Relaxed structures: TiC

Films of TiC with (001) faces were cut to different thicknesses. Each has the bulk's composition, and bare surfaces. The in-plane lattice was held at the bulk's, and all atoms relaxed.

The (001) surface of TiC (Fm-3m), 6.4 Å film, relaxed in PBEsol (ABINIT):
6
Lattice="3.039 0 0 0 3.039 0 0 0 17.2931" pbc="T T F"
C 0 0 6.476
Ti 1.52 1.52 6.571
Ti 0 0 8.647
C 1.52 1.52 8.647
Ti 1.52 1.52 10.723
C 0 0 10.818

The (001) surface of TiC (Fm-3m), 6.4 Å film, relaxed in PBE (our DFT code):
6
Lattice="3.0638 0 0 0 3.0638 0 0 0 17.2931" pbc="T T F"
C 0 0 6.459
Ti 1.532 1.532 6.559
Ti 0 0 8.647
C 1.532 1.532 8.647
Ti 1.532 1.532 10.735
C 0 0 10.834

The (001) surface of TiC (Fm-3m), 8.6 Å film, relaxed in PBEsol (ABINIT):
8
Lattice="3.039 0 0 0 3.039 0 0 0 19.4397" pbc="T T F"
C 0 0 6.465
Ti 1.52 1.52 6.578
C 1.52 1.52 8.647
Ti 0 0 8.663
C 0 0 10.793
Ti 1.52 1.52 10.777
Ti 0 0 12.862
C 1.52 1.52 12.974

The (001) surface of TiC (Fm-3m), 8.6 Å film, relaxed in PBE (our DFT code):
8
Lattice="3.0638 0 0 0 3.0638 0 0 0 19.4397" pbc="T T F"
C 0 0 6.432
Ti 1.532 1.532 6.553
C 1.532 1.532 8.637
Ti 0 0 8.654
C 0 0 10.803
Ti 1.532 1.532 10.785
Ti 0 0 12.887
C 1.532 1.532 13.008

The (001) surface of TiC (Fm-3m), 10.7 Å film, relaxed in PBEsol (ABINIT):
10
Lattice="3.039 0 0 0 3.039 0 0 0 21.5863" pbc="T T F"
C 0 0 6.465
Ti 1.52 1.52 6.569
C 1.52 1.52 8.636
Ti 0 0 8.66
C 0 0 10.793
Ti 1.52 1.52 10.793
Ti 0 0 12.926
C 1.52 1.52 12.95
Ti 1.52 1.52 15.017
C 0 0 15.121

The (001) surface of TiC (Fm-3m), 10.7 Å film, relaxed in PBE (our DFT code):
10
Lattice="3.0638 0 0 0 3.0638 0 0 0 21.5863" pbc="T T F"
C 0 0 6.426
Ti 1.532 1.532 6.537
Ti 0 0 8.644
C 1.532 1.532 8.618
C 0 0 10.793
Ti 1.532 1.532 10.793
Ti 0 0 12.942
C 1.532 1.532 12.969
Ti 1.532 1.532 15.049
C 0 0 15.16

The (001) surface of TiC (Fm-3m), 12.9 Å film, relaxed in PBEsol (ABINIT):
12
Lattice="3.039 0 0 0 3.039 0 0 0 23.7328" pbc="T T F"
C 0 0 6.475
Ti 1.52 1.52 6.584
C 1.52 1.52 8.642
Ti 0 0 8.671
C 0 0 10.783
Ti 1.52 1.52 10.8
Ti 0 0 12.933
C 1.52 1.52 12.949
C 0 0 15.09
Ti 1.52 1.52 15.062
Ti 0 0 17.149
C 1.52 1.52 17.258

The (001) surface of TiC (Fm-3m), 12.9 Å film, relaxed in PBE (our DFT code):
12
Lattice="3.0638 0 0 0 3.0638 0 0 0 23.7328" pbc="T T F"
C 0 0 6.413
Ti 1.532 1.532 6.533
Ti 0 0 8.641
C 1.532 1.532 8.609
C 0 0 10.773
Ti 1.532 1.532 10.789
Ti 0 0 12.944
C 1.532 1.532 12.96
C 0 0 15.124
Ti 1.532 1.532 15.092
Ti 0 0 17.2
C 1.532 1.532 17.32
